Computed properties of In4Se5S (P1)

This crystal was built from Ga2S3 (Cc) by replacing Ga by In, then replacing 83.3% of the S by Se in an ordered pattern.

How was it computed?
Our DFT code relaxed the cell in PBEsol, with our DFT code's soft PAW datasets, plane waves to 420 eV, Gaussian smearing of 0.02 eV. That geometry also served for the hybrid HSE06@PBE (GPAW). A copy was also relaxed with the machine-learned potential PET-MAD-S 1.6.

Computing times, on virtual CPUs of a shared Intel Xeon (Granite Rapids) server
Method | k-points | One run
PBEsol (our DFT code) | 4×4×4 | 3.7 min on 1 CPU
r2SCAN (our DFT code) | 4×4×4 | 2.5 min on 2 CPUs
HSE06@PBE (GPAW) | 3×3×2 | not given
PET-MAD-S 1.6 | n/a | 1.3 s on 1 CPU
One run is the wall time to compute the 10-atom cell from scratch, at fixed geometry with those k-points, plus any analysis of its bands, orbitals and charges, which differs between methods.

The formation energy's elemental references include the S8 molecule.

What does the calculation predict?
Property | Method and value
Band gap (eV) | PBEsol gives 0.98, HSE06@PBE gives 1.80
Formation energy (eV/atom) | PBEsol gives −0.505, PET-MAD-S 1.6 gives −0.699
Volume per atom (Å³) | PBEsol gives 27.90, PET-MAD-S 1.6 gives 28.83
Bulk modulus (GPa) | PBEsol gives 24, PET-MAD-S 1.6 gives 25

In PBEsol the gap is direct; the valence edge is mainly Se p; the conduction edge is mainly In s and Se p.

What is known of its stability?
At 0 K, PBEsol finds no imaginary vibration at the zone centre.

Where are the atoms?
The crystal is triclinic, P1 (No. 1), with a = 7.096 Å, b = 7.135 Å, c = 7.516 Å, α = 62.2°, β = 62.7°, γ = 60.2°. Its sites are Se (0.191, 0.533, 0.486), (0.691, 0.782, 0.990), (0.877, 0.243, 0.527), (0.921, 0.060, 0.090), (0.420, 0.929, 0.590); S (0.358, 0.381, 0.011); In (0.825, 0.893, 0.538), (0.323, 0.741, 0.038), (0.468, 0.536, 0.614), (0.973, 0.380, 0.114).